LaAu4Ag2 (I4/mmm)

The starting structure is a calculated one from the Alexandria database (agm005943266).

The geometry is from r2SCAN (500 eV cutoff) under symmetry constraints. Values from PBEsol and the machine-learned potential PET-MAD-S 1.6 follow a separate relaxation.

Computing times, on virtual CPUs of a shared AMD EPYC server
Method | k-points | One run
r2SCAN | 8×8×8 | 68 s on 1 CPU
PBEsol | 8×8×8 | 29 s on 1 CPU
r2SCAN+SOC | 8×8×8 | 73 s on 2 CPUs
HSE06 | 7×7×7 | 40 s on 8 CPUs
HSE12s | 7×7×7 | 46 s on 8 CPUs
PET-MAD-S 1.6 | n/a | under 1 s on 1 CPU
One run is the wall time to compute the 7-atom cell from scratch, at fixed geometry with those k-points, plus any analysis of its bands, orbitals and charges, which differs between methods.

The resistivity is only the part that phonons cause in a perfect, ordered crystal, by the Boltzmann equation with harmonic phonons and no thermal expansion. In tests, half of 74 compounds measured 1.1 to 2 times r2SCAN's value, or 1.2 to 2.1 times PBEsol's, in part from their defects. A quarter measured more, carbides often several times as much, and a few about a third less than was computed. Spin-orbit coupling is left out, and can matter with Au: in tests with Ta, W, Re, Ir and Pt, leaving it out put the resistivity 4 to 36% low. The mean over directions is the inverse of the mean conductivity, and is near a polycrystal's value. The density of states is a broadened average over interpolated bands, and can be 20% or more from the value at the Fermi level itself.

The crystal is tetragonal, I4/mmm (No. 139), with a = 7.236 Å, c = 5.406 Å. Its sites are Ag 4d (0, 1/2, 1/4); La 2a (0, 0, 0); Au 8h (0.304, 0.304, 0).

At 0 K, r2SCAN finds no imaginary vibration in a supercell of 56 atoms.

Property | r2SCAN | PBEsol | PET-MAD-S 1.6
Formation energy (eV/atom) | −0.477 | −0.420 | −0.466
Volume per atom (Å³) | 20.22 | 19.48 | 20.22
Resistivity from phonons at 300 K (mean over directions), in μΩ cm | 26.5 | 23.8 | n/a
Bulk modulus (GPa) | n/a | 119 | 94
Density of states at E_F (states/eV per atom) | 0.48 | 0.54 | n/a
Shear modulus (GPa) | n/a | 28 | 28

It has no band gap in r2SCAN. It has none in HSE06 or HSE12s either.